Computed properties of ScMoB2 (Amm2)

The starting structure is a calculated one, made by putting other elements into a structure from the Materials Project or the Crystallography Open Database and relaxing it with the learned potential PET-OMat.

How was it computed?
Structure relaxed by r2SCAN in our DFT code. Relaxed separately: PBEsol (our DFT code).

Computing times, on virtual CPUs of a shared Intel Xeon server
Method | k-points | One run
r2SCAN (our DFT code) | 11×11×11 | 76 s on 1 CPU
PBEsol (our DFT code) | 11×11×11 | 64 s on 1 CPU
r2SCAN+D3(BJ) (our DFT code) | 11×11×11 | 59 s on 1 CPU
HSE06 (our DFT code) | 9×9×9 | 1.8 min on 2 CPUs
RPA@r2SCAN (VASP) | n/a | not given
PBEsol+DMFT (w2dynamics) | 16×16×16 | not given
One run is the wall time to compute the 4-atom cell from scratch, at fixed geometry with those k-points, plus any analysis of its bands, orbitals and charges, which differs between methods. The RPA's time for a cell covers about twenty starts of its program, on the primitive cell and several k-meshes, which count as one run. DMFT's k-points and times are for primitive cells, which can have fewer atoms, and one run covers its bands and all the iterations of its loop.

The plasma energy is the unscreened one, from the bands' slopes on the Fermi surface, which was sampled on a fine grid of its own, and not on the k-mesh. It is not the plasmon's energy, which is shifted by transitions between bands. Among metals that have been measured, Drude fits to optical data mostly come within 10% of such values for simple and noble metals. They are up to about 40% lower for transition metals and their compounds, and lower still for strongly correlated ones. The mean over directions is a root mean square. The resistivity is only the part that phonons cause in a perfect, ordered crystal, by the Boltzmann equation with harmonic phonons and no thermal expansion. In tests, half of 74 compounds measured 1.1 to 2 times r2SCAN's value, or 1.2 to 2.1 times PBEsol's, in part from their defects. A quarter measured more, carbides often several times as much, and a few about a third less than was computed. The mean over directions is the inverse of the mean conductivity, and is near a polycrystal's value.

Where are the atoms?
The crystal is orthorhombic (Amm2). Its primitive cell in fractional coordinates:
a, b, c = 3.107, 4.794, 4.794 Å; α, β, γ = 39.72°, 90°, 90°
B 0 0.2879 0.2879
B 0.5 0.3923 0.3923
Sc 0 0.0012 0.0012
Mo 0.5 0.7119 0.7119

What is known of its stability?
At 0 K, r2SCAN finds no imaginary vibration in a supercell of 256 atoms. The RPA's numerical error is about 5 meV per atom in a crystal with a clear gap and 15 in one without, or at times three times that, so it doesn't resolve smaller differences. In RPA@r2SCAN (VASP), at the r2SCAN geometry, this crystal's formation energy from the elements is −0.609 eV/atom.

What does the calculation predict?
Formation energy (eV/atom): r2SCAN gives −0.635, PBEsol gives −0.642
Volume per atom (Å³): r2SCAN gives 11.41, PBEsol gives 11.16
Resistivity from phonons at 300 K (mean over directions), in μΩ cm: r2SCAN gives 16.0, PBEsol gives 15.0
Drude plasma energy (mean over directions), in eV: r2SCAN gives 4.47, PBEsol gives 4.40

It has no band gap in r2SCAN, and the states at the Fermi level are mainly Mo d and Sc d. It has none in HSE06 either. Dynamical mean-field theory (PBEsol+DMFT in w2dynamics; U = 3.2 eV and J = 0.53 eV on Mo d) describes the paramagnet at 600 K. Such results depend on U and J. The paramagnet is a Fermi liquid. It has a mass enhancement of 1.1 and no large unscreened d moment.